Crystal record: Ti8AlVC3N3 (P3m1)

Ti8AlVC3N3 was built from Ti8Al2C3N3 (P3m1; itself made from Ti4AlN3 by substitution) by replacing 50% of the Al by V in an ordered pattern.

PBE: plane-wave DFT (Quantum ESPRESSO), gave the structure
PET-OMAD-S: machine-learned potential, relaxed for itself

Computing times, on virtual CPUs of a shared server
Method | k-points | One run
PBE (Quantum ESPRESSO) | 12×12×1 | 2.7 min on 8 CPUs
PET-OMAD-S | n/a | under 1 s on 1 CPU
One run is the wall time to compute the 16-atom cell from scratch, at fixed geometry with those k-points, plus any analysis of its bands, orbitals and charges, which differs between methods.

The density of states is a broadened average over interpolated bands, and can be 20% or more from the value at the Fermi level itself. The formation energy's elemental references include diamond-cubic C.

Property | PBE | PET-OMAD-S
Formation energy (eV/atom) | −1.067 | −1.162
Volume per atom (Å³) | 11.61 | 11.29
Bulk modulus (GPa) | n/a | 183
Density of states within 0.4 eV of E_F (states/eV per atom) | 0.52 | n/a

It has no band gap in PBE, and the states at the Fermi level are mainly Ti d and V d.

At 0 K, PET-OMAD-S finds it unstable, with imaginary vibration in a supercell of 64 atoms (down to 84i cm⁻¹).

The crystal is trigonal, P3m1 (No. 156), with a = 3.011 Å, c = 23.668 Å. Its sites are C 1c (2/3, 1/3, 0.6053), 1a (0, 0, 0.3928), 1c (2/3, 1/3, 0.8956); N 1a (0, 0, 0.1060), 1b (1/3, 2/3, 0.4994), 1b (1/3, 2/3, 0.0023); V 1a (0, 0, 0.7502); Al 1c (2/3, 1/3, 0.2488); Ti 1c (2/3, 1/3, 0.4464), 1a (0, 0, 0.5520), 1b (1/3, 2/3, 0.6556), 1b (1/3, 2/3, 0.1536), 1b (1/3, 2/3, 0.8450), 1a (0, 0, 0.9478), 1b (1/3, 2/3, 0.3448), 1c (2/3, 1/3, 0.0543).